Relaxed structures: SnO2

In SnO2, every Sn atom was replaced by Ti or Ge. Each began in the structure of SnO2, and the atoms and the lattice relaxed within its symmetry.

TiO2 (Fd-3m), held on the lattice of SnO2, relaxed in PBEsol:
{"group": "Fd-3m", "origin": 2, "cell": {"a": 8.84}, "sites": [["O", "16d", 0, 0, 0.5], ["Ti", "8b", 0.125, 0.125, 0.625]]}
